Relaxed structures: ZnSnSb2

Films of ZnSnSb2 with (001) faces were cut to different thicknesses. Each has the bulk's composition, and bare surfaces. The in-plane lattice was held at the bulk's, and all atoms relaxed.

ZnSnSb2 (P-4m2), relaxed in PBEsol (Quantum ESPRESSO):
{"group": "P-4m2", "cell": {"a": 4.529, "c": 5.031}, "sites": [["Sb", "2g", 0, 0.5, 0.6375], ["Sn", "1a", 0, 0, 0], ["Zn", "1b", 0.5, 0.5, 0]]}

The (001) surface of ZnSnSb2 (P-4m2), 4.7 Å film, relaxed in PBEsol (Quantum ESPRESSO):
4
Lattice="4.5277 0 0 0 4.5277 0 0 0 16.5764" pbc="T T F"
Sb 0 2.264 6.512
Sn 0 0 8.288
Zn 2.264 2.264 8.288
Sb 2.264 0 10.064

The (001) surface of ZnSnSb2 (P-4m2), 9.4 Å film, relaxed in PBEsol (Quantum ESPRESSO):
8
Lattice="4.5277 0 0 0 4.5277 0 0 0 21.2667" pbc="T T F"
Sb 0 2.264 6.424
Zn 2.264 2.264 8.094
Sn 0 0 8.179
Sb 2.264 0 9.98
Sb 0 2.264 11.287
Sn 0 0 13.088
Zn 2.264 2.264 13.172
Sb 2.264 0 14.842

The (001) surface of ZnSnSb2 (P-4m2), 14.1 Å film, relaxed in PBEsol (Quantum ESPRESSO):
12
Lattice="4.5277 0 0 0 4.5277 0 0 0 25.9569" pbc="T T F"
Sb 0 2.264 6.264
Sn 0 0 8.025
Zn 2.264 2.264 7.954
Sb 2.264 0 9.825
Sb 0 2.264 11.177
Sn 0 0 12.978
Zn 2.264 2.264 12.978
Sb 2.264 0 14.78
Sb 0 2.264 16.132
Sn 0 0 17.932
Zn 2.264 2.264 18.003
Sb 2.264 0 19.693

The (001) surface of ZnSnSb2 (P-4m2), 18.8 Å film, relaxed in PBEsol (Quantum ESPRESSO):
16
Lattice="4.5277 0 0 0 4.5277 0 0 0 30.6472" pbc="T T F"
Sb 0 2.264 6.128
Zn 2.264 2.264 7.812
Sn 0 0 7.883
Sb 2.264 0 9.693
Sb 0 2.264 10.983
Sn 0 0 12.802
Zn 2.264 2.264 12.812
Sb 2.264 0 14.595
Sb 0 2.264 16.052
Sn 0 0 17.845
Zn 2.264 2.264 17.835
Sb 2.264 0 19.664
Sb 0 2.264 20.954
Sn 0 0 22.765
Zn 2.264 2.264 22.835
Sb 2.264 0 24.519
